Relaxed structures: YTaO4

One point defect at a time was put into YTaO4: Y vacancy; Y-on-Ta antisite. The perfect cell has 24 atoms. Its lattice was held, and the atoms relaxed.

A neutral Y vacancy in YTaO4 (P2/c), 24-atom cell, spin-polarized, relaxed in PBEsol (VASP):
23
Lattice="4.497 0 5.24 -5.1048 5.422 0.0117 -5.1048 -5.422 0.0117" pbc="T T T"
O -6.411 -2.377 0.081
O -3.693 2.345 0.062
O -6.596 2.935 0.15
O -3.93 -0.427 0.519
O -8.746 -0.261 0.63
Ta -2.732 -1.601 1.338
Y -0.125 1.261 1.285
Ta -2.703 3.646 1.318
Y -5.292 1.271 1.353
O -6.87 -0.26 2.028
O -1.483 -0.437 2.106
O -3.974 -2.507 2.494
O -1.722 2.325 2.563
O -4.096 3.04 2.571
O -1.668 -3.008 2.775
O -4.064 0.405 3.018
O 0.834 0.436 3.189
Y -0.456 -1.289 3.934
Ta -2.973 1.613 3.872
Ta -3.054 -3.788 3.99
O -1.739 0.449 4.682
O 3.156 0.428 4.837
O 0.774 -3.015 5.113
